Triclinic V3Cr6Mo3Ge4 from first principles

V3Cr6Mo3Ge4 was built from Cr3Ge (Pm-3n) by making a 1 + 1 superlattice of Cr and Mo (111) planes, then replacing 50% of the Mo by V in an ordered pattern.

Method
The geometry is from r2SCAN (our DFT code, 500 eV cutoff). Single-point runs followed with the hybrid HSE06 (our DFT code). Values from PBEsol (our DFT code) follow a separate relaxation.

Computing times, on virtual CPUs of a shared AMD EPYC server
Method | k-points | One run
r2SCAN (our DFT code) | 6×6×6 | 2.3 min on 4 CPUs
r2SCAN (VASP) | 6×6×6 | not given
PBEsol (our DFT code) | 6×6×6 | 2.6 min on 2 CPUs
r2SCAN (our DFT code, second run) | 6×6×6 | 3.3 min on 2 CPUs
MS0 (VASP) | 6×6×6 | not given
HSE06 (our DFT code) | 6×6×6 | 3.9 min on 12 CPUs
One run is the wall time to compute the 16-atom cell from scratch, at fixed geometry with those k-points, plus any analysis of its bands, orbitals and charges, which differs between methods.

The properties listed below are for a state with no moment on Cr. HSE06 tends to make a metal's bands too wide and its moments too large, so a GGA is often nearer to measurement. The density of states is a broadened average over interpolated bands, and can be 20% or more from the value at the Fermi level itself.

Properties
Method | Formation energy (eV/atom) | Volume per atom (Å³) | Density of states within 0.4 eV of E_F (states/eV per atom)
r2SCAN | −0.110 | 12.95 | 0.60
HSE06 | n/a | n/a | 0.45
PBEsol | −0.251 | 12.76 | 0.63

It has no band gap in r2SCAN, and the states at the Fermi level are mainly Cr d. It has none in HSE06 either.

Stability
Its r2SCAN energy of mixing from Cr3Mo3Ge2 and V3Cr3Ge2 in the R32 structure is −3 meV/atom.

Structure
The crystal is triclinic, P1 (No. 1), with a = 6.621 Å, b = 6.625 Å, c = 6.644 Å, α = 119.8°, β = 119.7°, γ = 90.3°. Its sites are V (0.623, 0.125, 0.997), (0.122, 0.624, 0.996), (0.877, 0.626, 0.503); Cr (0.372, 0.874, 0.997), (0.873, 0.375, 0.998), (0.377, 0.375, 0.250), (0.876, 0.874, 0.250), (0.629, 0.873, 0.503), (0.122, 0.379, 0.503); Mo (0.627, 0.625, 0.751), (0.125, 0.124, 0.750), (0.376, 0.125, 0.502); Ge (0.001, 0.007, 0.006), (0.506, 0.512, 0.016), (0.749, 0.243, 0.489), (0.243, 0.737, 0.489).